Magnetic moments of Cs3RbCo2O5 (C2/c)

The starting structure is that of Cs4Fe2O5 (C2/c), with Fe replaced by Co, and the Cs on one of its sites replaced by Rb.

Method
VASP relaxed the atoms and the lattice in PBE+U, with PBE PAW potentials (O, Co, Rb_sv, Cs_sv), a 520 eV cutoff, Gaussian smearing of 0.05 eV, U = 3.32 eV on Co d and 4×4×3 k-points along the computed cell's own vectors. r2SCAN was run once at that geometry, with no U, from the same starting spins. The spins are collinear and spin–orbit coupling is left out, so no moment has an orbital part. An atom's moment is the part within a sphere round it, so the atoms' moments needn't add up to the cell's. In a test, such moments on V to Ni lay typically 0.2 to 0.4 μB from measured ordered moments. In a test, a search of spin orders like the one below ended with antiparallel spins for three in four known antiferromagnets, and with parallel ones for seven in eight ferromagnets.

Computing times, on virtual CPUs of a shared Intel Xeon server
Method | k-points | Work | Runs | Total CPU time
PBE+U (VASP) | 4×4×3 | 1 cell of 22 atoms, relaxed | 14 | 19 h
r2SCAN (VASP) | 4×4×3 | 1 cell of 22 atoms, fixed geometry | 1 | 2.3 h
A total includes any relaxation, mostly from another method's geometry, and further runs for band edges, spin states, other properties or references, whose cells and meshes can differ.

The PBE+U formation energy is against the pure elements, each relaxed by the same method but with no U on Co. It includes the fitted corrections of Wang et al. (2021) that the Materials Project uses: −0.687 eV for each O and −1.638 eV for each Co. In a test on known compounds, such values lay typically 0.05 eV per atom from measured enthalpies, and over 0.18 in one case of ten. It doesn't show whether the crystal is stable against other compounds.

Results
Net spin moment of the 22-atom cell: PBE+U gives 0.00 μB, r2SCAN gives 0.00 μB
Formation energy: PBE+U gives −1.503 eV/atom
Volume: PBE+U gives 22.44 Å³ per atom

In PBE+U the state given has antiparallel spins that cancel, and a gap at the computed k-points. Its spins started with sizes of 4 μB on Co. The crystal was first relaxed from a start with parallel spins, and two other patterns of signs were then tried at that geometry. The lower lay 93 meV per atom of Co below the first state, so it was relaxed in its turn and is the one given. The first had parallel spins, with a net moment of 16.00 μB for this cell. An order that wasn't tried may lie lower. The relaxation kept the symmetry of the atoms and their starting spins. Any distortions of under 0.02 Å were then averaged out.

Structure
The crystal is monoclinic (C2/c). Its 22-atom cell in extended XYZ format, in Å:
22
Lattice="3.6075 -8.9979 -0.0095 3.6075 8.9979 -0.0095 -2.1677 0 7.6117" pbc="T T T"
O 3.123 6.242 5.003
O 0.841 6.242 6.395
O 1.925 -6.242 2.589
O 4.207 -6.242 1.197
O 1.804 -4.499 -0.005
O 0.72 4.499 3.801
O 3.245 1.409 7.357
O 0.718 1.409 4.042
O 1.802 -1.409 0.236
O 4.329 -1.409 3.551
Co 2.736 6.151 6.916
Co 1.228 6.151 4.483
Co 2.312 -6.151 0.677
Co 3.819 -6.151 3.11
Rb 1.982 -8.884 5.699
Rb 3.066 8.884 1.893
Cs 1.982 -0.757 5.699
Cs 3.066 0.757 1.893
Cs 3.509 3.225 4.768
Cs 0.454 3.225 6.631
Cs 1.538 -3.225 2.825
Cs 4.593 -3.225 0.962

Spin moments in μB, in the same order of atoms:
PBE+U: 0.30 0.30 −0.30 −0.30 0.00 0.00 −0.31 −0.31 0.31 0.31 2.88 2.88 −2.88 −2.88 0.00 0.00 0.00 0.00 0.00 0.00 0.00 0.00
r2SCAN: 0.34 0.34 −0.34 −0.34 0.00 0.00 −0.35 −0.35 0.35 0.35 2.80 2.80 −2.80 −2.80 0.00 0.00 −0.01 0.01 0.00 0.00 0.00 0.00